FeCr2Se4 (Fd-3m)

This crystal was derived from FeCr2S4 (Fd-3m) by replacing S by Se.

Method
We optimised the atoms and lattice with plane-wave r2SCAN, keeping the symmetry. For comparison we relaxed it with PBEsol.

Computing times, on virtual CPUs of a shared Intel Xeon (Granite Rapids) server
Method | k-points | One run
r2SCAN | 5×5×5 | 4.1 min on 2 CPUs
PBEsol | 5×5×5 | 2.2 min on 1 CPU
HSE06 | 3×3×3 | 2.4 min on 8 CPUs
One run is the wall time to compute the 14-atom cell from scratch, at fixed geometry with those k-points, plus any analysis of its bands, orbitals and charges, which differs between methods.

r2SCAN tends to overstate a metal's moments. The density of states is a broadened average over interpolated bands, and can be 20% or more from the value at the Fermi level itself. Bulk FeCr2Se4 was computed with one antiparallel order, which can lower its symmetry. At its relaxed geometry under PBEsol, the parallel order ends about 115 meV per magnetic atom higher, and no other order was tried. A review of the runs doubts the band gap, as the cell's symmetry or starting geometry may have kept it from a lower structure.

Structure
The crystal is cubic (Fd-3m). Its primitive cell in extended XYZ format, in Å:
14
Lattice="3.7133 5.2513 -3.7133 3.7133 5.2513 3.7133 7.4265 0 0" pbc="T T T"
Se 11.14 6.476 -1.982
Se 9.408 3.85 0
Se 5.445 3.85 0
Se 7.427 6.652 -1.982
Se 13.121 9.278 0
Se 11.14 6.476 1.981
Se 7.427 6.652 1.981
Se 9.158 9.278 0
Cr 3.713 3.939 1.857
Cr 5.57 1.313 0
Cr 1.857 1.313 0
Cr 3.713 3.939 -1.857
Fe 11.14 7.877 0
Fe 7.427 5.251 0

Properties
Method | Formation energy (eV/atom) | Spin moment per atom (μB) | Volume per atom (Å³) | Density of states within 0.4 eV of E_F (states/eV per atom)
r2SCAN | −0.702 | 0.29 | 20.69 | 0.39
PBEsol | −0.360 | 0.30 | 19.30 | 0.55

It has no band gap in r2SCAN, and the states at the Fermi level are mainly Fe d.